Crystal record: HfTiAl4 (F-43m)

HfTiAl4 was built from HfZrAl4 (F-43m) by replacing Zr by Ti.

Method
We optimised the atoms and lattice with plane-wave r2SCAN in our DFT code, keeping the symmetry. For comparison we relaxed it with the hybrid HSE06 (our DFT code).

Computing times, on virtual CPUs of a shared AMD EPYC server
Method | k-points | One run
r2SCAN (our DFT code) | 9×9×9 | 28 s on 1 CPU
MS-B86bl (VASP) | 9×9×9 | not given
SCAN (VASP) | 9×9×9 | not given
HSE06 (our DFT code) | 7×7×7 | 37 s on 4 CPUs
One run is the wall time to compute the 6-atom cell from scratch, at fixed geometry with those k-points, plus any analysis of its bands, orbitals and charges, which differs between methods.

The plasma energy is the unscreened one, from the bands' slopes on the Fermi surface, which was sampled on a fine grid of its own, and not on the k-mesh. It is not the plasmon's energy, which is shifted by transitions between bands. Among metals that have been measured, Drude fits to optical data mostly come within 10% of such values for simple and noble metals. They are up to about 40% lower for transition metals and their compounds, and lower still for strongly correlated ones. Spin-orbit coupling can matter with Hf: in tests on metals with 5d elements, it lowered the plasma energy by 5% typically and 17% at most. The product ρλ of resistivity and mean free path follows from the Fermi surface alone, which was sampled on a fine grid of its own, and not on the k-mesh. It assumes one mean free path λ for all electrons, and gives neither ρ nor λ by itself. The smaller it is, the less resistivity a thin film's or wire's surfaces add. As a guide to real films it is rough: among metals that have been measured, fits to resistivity against thickness match it for some, and are larger for most, at times tenfold. Spin-orbit coupling can matter with Hf: in tests on W and Pt, it raised ρλ by 10 to 25%. HSE06 tends to make a metal's bands too wide and its moments too large, so a GGA is often nearer to measurement.

Structure
The crystal is cubic (F-43m). Its primitive cell in JSON:
{"lattice_angstrom": [[0.0, 3.671, 3.671], [3.671, 0.0, 3.671], [3.671, 3.671, 0.0]], "species": ["Al", "Al", "Al", "Al", "Ti", "Hf"], "fractional": [[0.3751, 0.8748, 0.3751], [0.3751, 0.3751, 0.8748], [0.3751, 0.3751, 0.3751], [0.8748, 0.3751, 0.3751], [0.75, 0.75, 0.75], [0.0, 0.0, 0.0]]}

Properties
Formation energy (eV/atom): r2SCAN gives −0.450, HSE06 gives −0.430
Volume per atom (Å³): r2SCAN gives 16.49, HSE06 gives 16.52
Drude plasma energy (mean over directions), in eV: r2SCAN gives 1.61
Resistivity times mean free path, ρλ (mean over directions), in 10⁻¹⁶ Ω m²: r2SCAN gives 70.2

It has no band gap in r2SCAN, and the states at the Fermi level are mainly Ti d and Hf d. It has none in HSE06 either. With a finer grid through the Fermi surface, r2SCAN gives a Drude plasma energy (mean over directions) of 1.55 eV.

Stability
At 0 K, r2SCAN finds no imaginary vibration in a supercell of 48 atoms.